Relaxed structures: MgTiO3

In MgTiO3, a fraction x of the Mg atoms was replaced by Ca. Every composition used one cell of 10 atoms with 2 of these sites, and the atoms and the lattice relaxed.

MgTiO3 (R-3), relaxed in SOGGA (VASP):
{"group": "R-3", "cell": {"a": 5.044, "c": 13.827}, "sites": [["Mg", "6c", 0, 0, 0.145], ["O", "18f", 0.0184, 0.6456, 0.92], ["Ti", "6c", 0, 0, 0.3556]]}

CaMgTi2O6 (R3), relaxed in SOGGA (VASP):
{"group": "R3", "cell": {"a": 5.166, "c": 14.207}, "sites": [["Ca", "3a", 0, 0, 0.8681], ["Mg", "3a", 0, 0, 0.1437], ["O", "9b", 0.0162, 0.5965, 0.9194], ["O", "9b", 0.0266, 0.3457, 0.409], ["Ti", "3a", 0, 0, 0.354], ["Ti", "3a", 0, 0, 0.649]]}

CaMgTi2O6 (R3), relaxed in LDA (GPAW):
{"group": "R3", "cell": {"a": 5.127, "c": 14.062}, "sites": [["Ca", "3a", 0, 0, 0.8675], ["Mg", "3a", 0, 0, 0.1439], ["O", "9b", 0.0167, 0.5977, 0.9192], ["O", "9b", 0.0263, 0.3462, 0.4093], ["Ti", "3a", 0, 0, 0.3541], ["Ti", "3a", 0, 0, 0.6489]]}

CaTiO3 (R-3), relaxed in r2SCAN (VASP):
{"group": "R-3", "cell": {"a": 5.296, "c": 15.05}, "sites": [["Ca", "6c", 0, 0, 0.1368], ["O", "18f", 0.0104, 0.3993, 0.9253], ["Ti", "6c", 0, 0, 0.3497]]}

CaTiO3 (R-3), relaxed in SOGGA (VASP):
{"group": "R-3", "cell": {"a": 5.265, "c": 14.899}, "sites": [["Ca", "6c", 0, 0, 0.1361], ["O", "18f", 0.0111, 0.6101, 0.9247], ["Ti", "6c", 0, 0, 0.35]]}

CaTiO3 (R-3), relaxed in LDA (GPAW):
{"group": "R-3", "cell": {"a": 5.225, "c": 14.735}, "sites": [["Ca", "6c", 0, 0, 0.1365], ["O", "18f", 0.0117, 0.4007, 0.9244], ["Ti", "6c", 0, 0, 0.3501]]}
